Relaxed structures: MnCoSi

In MnCoSi, every Mn atom was replaced by V or Re. Each began in the structure of MnCoSi, and the atoms and the lattice relaxed within its symmetry.

VCoSi (P-62m), spin-polarized, relaxed in PBEsol (VASP):
{"group": "P-62m", "cell": {"a": 5.9, "c": 3.491}, "sites": [["Co", "3g", 0, 0.7515, 0.5], ["Si", "1a", 0, 0, 0], ["Si", "2d", "1/3", "2/3", 0.5], ["V", "3f", 0, 0.4195, 0]]}

VCoSi (P-62m), held on the lattice of MnCoSi, spin-polarized, relaxed in PBEsol (VASP):
{"group": "P-62m", "cell": {"a": 5.849, "c": 3.481}, "sites": [["Co", "3g", 0, 0.7518, 0.5], ["Si", "1a", 0, 0, 0], ["Si", "2d", "1/3", "2/3", 0.5], ["V", "3f", 0, 0.4202, 0]]}
